Relaxed structures: CdTe

In CdTe, every Cd atom was replaced by Zn or Hg. Each began in the structure of CdTe, and the atoms and the lattice relaxed within its symmetry.

ZnTe (P63mc), relaxed in PBEsol+D3(BJ) (SIESTA):
{"group": "P6_3mc", "cell": {"a": 4.281, "c": 7.017}, "sites": [["Te", "2b", "1/3", "2/3", 0.3749], ["Zn", "2b", "1/3", "2/3", 0.0001]]}

HgTe (P63mc), relaxed in PBEsol+D3(BJ) (SIESTA):
{"group": "P6_3mc", "cell": {"a": 4.577, "c": 7.448}, "sites": [["Hg", "2b", "1/3", "2/3", 0.9992], ["Te", "2b", "1/3", "2/3", 0.3758]]}

HgTe (P63mc), held on the lattice of CdTe, relaxed in PBEsol+D3(BJ) (SIESTA):
{"group": "P6_3mc", "cell": {"a": 4.541, "c": 7.443}, "sites": [["Hg", "2b", "1/3", "2/3", 0.9999], ["Te", "2b", "1/3", "2/3", 0.3751]]}
